Relaxed structures: KAu3S2

Biaxial strain was applied to KAu3S2 in the (001) plane. Positive strain is tensile. Indices refer to the conventional cell of the ordered crystal (C2/m). The atoms and the rest of the lattice relaxed, so that the only stress is the imposed one.

KAu3S2 (C2/m), -0.75% biaxial strain in the (001) plane, relaxed in PBE (Quantum ESPRESSO):
{"group": "C2/m", "cell": {"a": 19.127, "b": 4.419, "c": 8.724, "beta": 115.06}, "sites": [["Au", "4i", 0.0398, 0, 0.388], ["Au", "4i", 0.1423, 0.5, 0.2748], ["Au", "4i", 0.2107, 0.5, 0.663], ["K", "4i", 0.1286, 0, 0.9473], ["S", "4i", 0.024, 0.5, 0.2901], ["S", "4i", 0.2424, 0, 0.7572]]}

KAu3S2 (C2/m), -1.5% biaxial strain in the (001) plane, relaxed in PBE (Quantum ESPRESSO):
{"group": "C2/m", "cell": {"a": 18.982, "b": 4.385, "c": 8.782, "beta": 115.19}, "sites": [["Au", "4i", 0.0399, 0, 0.3887], ["Au", "4i", 0.1424, 0.5, 0.2743], ["Au", "4i", 0.208, 0.5, 0.6605], ["K", "4i", 0.1287, 0, 0.95], ["S", "4i", 0.023, 0.5, 0.2883], ["S", "4i", 0.2411, 0, 0.7564]]}

KAu3S2 (C2/m), -2.25% biaxial strain in the (001) plane, relaxed in PBE (Quantum ESPRESSO):
{"group": "C2/m", "cell": {"a": 18.839, "b": 4.352, "c": 8.865, "beta": 115.87}, "sites": [["Au", "4i", 0.0417, 0, 0.3933], ["Au", "4i", 0.1424, 0.5, 0.2739], ["Au", "4i", 0.2049, 0.5, 0.6591], ["K", "4i", 0.1286, 0, 0.9502], ["S", "4i", 0.0224, 0.5, 0.2893], ["S", "4i", 0.2407, 0, 0.7575]]}

KAu3S2 (C2/m), -2.25% biaxial strain in the (001) plane, other dimensions held, relaxed in PBE (Quantum ESPRESSO):
{"group": "C2/m", "cell": {"a": 18.839, "b": 4.352, "c": 8.627, "beta": 114.45}, "sites": [["Au", "4i", 0.0418, 0, 0.3904], ["Au", "4i", 0.1431, 0.5, 0.2726], ["Au", "4i", 0.2049, 0.5, 0.6593], ["K", "4i", 0.1271, 0, 0.9499], ["S", "4i", 0.0224, 0.5, 0.2851], ["S", "4i", 0.2394, 0, 0.7577]]}
